Tetragonal Ru2Co2Zn2SiGe from first principles

Ru2Co2Zn2SiGe was built from RuCoZnGe (F-43m; itself made from RuRhGa2 by substitution) by making a 1 + 1 superlattice of Ge and Si (001) planes.

The geometry is from PBEsol (VASP, 500 eV cutoff) under symmetry constraints. Single-point runs followed with r2SCAN (GPAW). Values from the machine-learned potential SevenNet-l3i5 follow a separate relaxation.

Computing times, on virtual CPUs of a shared server
Method | k-points | One run
PBEsol (VASP) | 10×10×7 | not given
r2SCAN (GPAW) | 10×10×7 | 4.6 min on 8 CPUs
SevenNet-l3i5 | n/a | 1.5 s on 1 CPU
One run is the wall time to compute the 8-atom cell from scratch, at fixed geometry with those k-points, plus any analysis of its bands, orbitals and charges, which differs between methods.

The density of states is a broadened average over interpolated bands, and can be 20% or more from the value at the Fermi level itself. The properties listed below are for a state with no moment on Co.

{"space_group": "P-4m2 (No. 115)", "abc_angstrom": [4.083, 4.083, 5.782], "angles": [90, 90, 90], "sites": [["Co", "2g", 0.5, 0, 0.2453], ["Zn", "1b", 0.5, 0.5, 0], ["Zn", "1d", 0, 0, 0.5], ["Si", "1a", 0, 0, 0], ["Ge", "1c", 0.5, 0.5, 0.5], ["Ru", "2g", 0, 0.5, 0.2448]]}

Formation energy (eV/atom): PBEsol gives −0.281, SevenNet-l3i5 gives −0.222
Volume per atom (Å³): PBEsol gives 12.05, SevenNet-l3i5 gives 12.63
Bulk modulus (GPa): SevenNet-l3i5 gives 194
Density of states within 0.4 eV of E_F (states/eV per atom): PBEsol gives 0.46, r2SCAN gives 0.38

It has no band gap in PBEsol, and the states at the Fermi level are mainly Co d and Ru d.

At 0 K, SevenNet-l3i5 finds no imaginary vibration in a supercell of 64 atoms.